Relaxed structures: InGaN2

Shear strain was applied to InGaN2 between [100] and [010]. The strain is the decrease of the right angle between them, in hundredths of a radian. Indices refer to the conventional cell of the ordered crystal (Cm). Only the atoms relaxed in the strained cells.

InGaN2 (Cm), +1.8% shear strain between [100] and [010], relaxed in PBEsol (VASP):
8
Lattice="-0.0301 -3.3471 0 -2.7243 -0.0245 5.1659 -3.4268 1.6426 -5.1658" pbc="T T T"
N -3.829 -1.707 -3.301
In -1.999 -1.682 -2.186
In -5.23 -1.719 -1.677
N -5.071 -0.046 -0.361
N -2.303 -1.701 -0.032
Ga -3.275 -0.027 0.478
Ga -0.496 -1.677 0.829
N -3.577 -0.041 2.376

InGaN2 (Cm), +3.6% shear strain between [100] and [010], relaxed in PBEsol (VASP):
8
Lattice="-0.0602 -3.3471 0 -2.7243 -0.049 5.1659 -3.4117 1.6116 -5.1658" pbc="T T T"
N -3.845 -1.74 -3.3
In -2.013 -1.689 -2.186
In -5.245 -1.763 -1.677
N -5.072 -0.091 -0.361
N -2.318 -1.729 -0.033
Ga -3.275 -0.055 0.478
Ga -0.511 -1.68 0.829
N -3.576 -0.083 2.376

InGaN2 (Cm), +5.4% shear strain between [100] and [010], relaxed in PBEsol (VASP):
8
Lattice="-0.0904 -3.3471 0 -2.7243 -0.0736 5.1659 -3.3966 1.5806 -5.1658" pbc="T T T"
N -3.86 -1.773 -3.3
In -2.028 -1.697 -2.186
In -5.26 -1.808 -1.677
N -5.072 -0.137 -0.36
N -2.332 -1.757 -0.034
Ga -3.276 -0.083 0.478
Ga -0.526 -1.682 0.829
N -3.576 -0.124 2.376
